Relaxed structures: Mn5Si

Hydrostatic pressure was applied to Mn5Si. The atoms and the lattice relaxed at each pressure.

Mn5Si (Cmmm), at 2 GPa, spin-polarized, relaxed in PBEsol:
{"group": "Cmmm", "cell": {"a": 3.865, "b": 8.432, "c": 3.869}, "sites": [["Mn", "2a", 0, 0, 0], ["Mn", "4i", 0, 0.3319, 0], ["Mn", "4j", 0, 0.1679, 0.5], ["Si", "2c", 0, 0.5, 0.5]]}

Mn5Si (Cmmm), at 4 GPa, spin-polarized, relaxed in PBEsol:
{"group": "Cmmm", "cell": {"a": 3.86, "b": 8.391, "c": 3.865}, "sites": [["Mn", "2a", 0, 0, 0], ["Mn", "4i", 0, 0.332, 0], ["Mn", "4j", 0, 0.1677, 0.5], ["Si", "2c", 0, 0.5, 0.5]]}

Mn5Si (Cmmm), at 6 GPa, spin-polarized, relaxed in PBEsol:
{"group": "Cmmm", "cell": {"a": 3.855, "b": 8.355, "c": 3.86}, "sites": [["Mn", "2a", 0, 0, 0], ["Mn", "4i", 0, 0.3322, 0], ["Mn", "4j", 0, 0.1676, 0.5], ["Si", "2c", 0, 0.5, 0.5]]}

Mn5Si (Cmmm), at 8 GPa, spin-polarized, relaxed in PBEsol:
{"group": "Cmmm", "cell": {"a": 3.849, "b": 8.322, "c": 3.855}, "sites": [["Mn", "2a", 0, 0, 0], ["Mn", "4i", 0, 0.3323, 0], ["Mn", "4j", 0, 0.1675, 0.5], ["Si", "2c", 0, 0.5, 0.5]]}
